Relaxed structures: InGaO3

In InGaO3, every Ga atom was replaced by Al, Sc or Y. Each began in the structure of InGaO3, and the atoms and the lattice relaxed within its symmetry.

ScInO3 (R3c), held on the lattice of InGaO3, relaxed in PBEsol (VASP):
{"group": "R3c", "cell": {"a": 5.267, "c": 13.811}, "sites": [["In", "6a", 0, 0, 0.3619], ["O", "18b", 0.0174, 0.3048, 0.248], ["Sc", "6a", 0, 0, 0.1441]]}
